Relaxed structures: YGaAl4N6

One point defect at a time was put into YGaAl4N6: N vacancy (site 1 of 6); Ga-on-Al antisite (site 4 of 4); N interstitial. The perfect cell has 36 atoms. Its lattice was held, and the atoms relaxed.

A neutral N vacancy (site 1 of 6) in YGaAl4N6 (Cm), 36-atom cell, spin-polarized, relaxed in PBEsol (VASP):
35
Lattice="-1.833 0 7.3823 -5.8821 -4.838 -0.0515 5.8821 -4.838 0.0515" pbc="T T T"
N 3.745 -6.475 0.222
N -2.215 -4.838 0.166
N 3.745 -3.201 0.222
N 0.965 -8.018 0.26
N 0.965 -1.658 0.26
Y 0.971 -6.325 1.508
Y 0.971 -3.351 1.508
Y -4.917 -4.838 1.58
Al -1.83 -8.055 2.134
Al -1.803 -4.838 2.127
Al -1.83 -1.621 2.134
N -0.934 -6.456 2.679
N 4.905 -4.838 2.742
N -0.934 -3.22 2.679
N 2.436 -6.455 3.175
N -3.387 -4.838 3.154
N 2.436 -3.221 3.175
Al -3.57 -6.449 4.126
Al -3.57 -3.227 4.126
Al 2.306 -4.838 4.186
Al -0.48 -6.446 4.543
Al -6.384 -4.838 4.503
Al -0.48 -3.23 4.543
N 0.529 -8.067 4.973
N 0.529 -4.838 4.997
N 0.529 -1.609 4.973
N -2.212 -6.441 5.485
N 3.66 -4.838 5.527
N -2.212 -3.235 5.485
Al -2.336 -8.064 6.5
Al -2.364 -4.838 6.528
Al -2.336 -1.612 6.5
Ga -4.963 -6.461 6.852
Ga -4.963 -3.215 6.852
Ga 0.844 -4.838 6.988

A neutral Ga-on-Al antisite (site 4 of 4) in YGaAl4N6 (Cm), 36-atom cell, relaxed in PBEsol (VASP):
36
Lattice="-1.833 0 7.3823 -5.8821 -4.838 -0.0515 5.8821 -4.838 0.0515" pbc="T T T"
N 0.981 -8.06 0.224
N 3.738 -6.449 0.213
N -2.15 -4.838 0.17
N 0.973 -4.838 0.235
N 3.738 -3.227 0.213
N 0.981 -1.616 0.224
Y 0.949 -6.452 1.618
Y -4.918 -4.838 1.558
Y 0.949 -3.224 1.618
Al -1.825 -8.062 2.127
Al -1.833 -4.838 2.141
Al -1.825 -1.614 2.127
N -0.973 -6.449 2.69
N 4.916 -4.838 2.731
N -0.973 -3.227 2.69
N 2.483 -6.488 3.178
N -3.409 -4.838 3.154
N 2.483 -3.188 3.178
Al -3.57 -6.443 4.132
Al -3.57 -3.233 4.132
Ga 2.29 -4.838 4.178
Al -6.379 -4.838 4.495
Al -0.521 -6.458 4.558
Al -0.521 -3.218 4.558
N 0.525 -8.061 4.962
N 0.472 -4.838 4.992
N 0.525 -1.615 4.962
N -2.24 -6.452 5.476
N 3.678 -4.838 5.537
N -2.24 -3.224 5.476
Al -2.323 -8.062 6.493
Al -2.326 -4.838 6.495
Al -2.323 -1.614 6.493
Ga -4.947 -6.453 6.849
Ga -4.947 -3.223 6.849
Ga 0.926 -4.838 6.913

A neutral N interstitial in YGaAl4N6 (Cm), 36-atom cell, spin-polarized, relaxed in PBEsol (VASP):
37
Lattice="-1.833 0 7.3823 -5.8821 -4.838 -0.0515 5.8821 -4.838 0.0515" pbc="T T T"
N -2.167 -4.816 0.119
N 0.989 -8.144 0.176
N 3.744 -6.534 0.204
N 0.993 -1.713 0.191
N 0.85 -4.993 0.262
N 3.308 -3.619 0.702
Y -4.988 -4.921 1.512
Y 0.869 -6.592 1.63
Y 1.037 -3.327 1.597
Al -1.859 -4.863 2.084
Al -1.856 -1.668 2.139
Al -1.899 -8.181 2.372
N -1.05 -6.509 2.663
N -0.972 -3.276 2.663
N 4.907 -4.917 2.769
N -3.452 -4.851 3.079
N 2.431 -6.465 3.187
N 2.399 -3.279 3.358
Al -3.59 -6.445 4.107
Al -3.58 -3.258 4.091
Al 2.272 -4.899 4.249
Al -0.505 -6.44 4.499
Al -6.393 -4.88 4.469
Al -0.506 -3.249 4.521
N 0.497 -8.078 4.926
N 0.486 -1.599 4.86
N 0.502 -4.875 5.014
N -2.184 -6.401 5.361
N -2.241 -3.261 5.433
N 3.672 -4.904 5.513
Al -2.166 -8.041 6.292
Al -2.359 -4.87 6.453
Al -2.323 -1.671 6.473
Ga -5.033 -6.289 6.695
Ga -4.947 -3.253 6.819
Ga 0.781 -5.075 6.938
N -3.817 -7.688 7.07
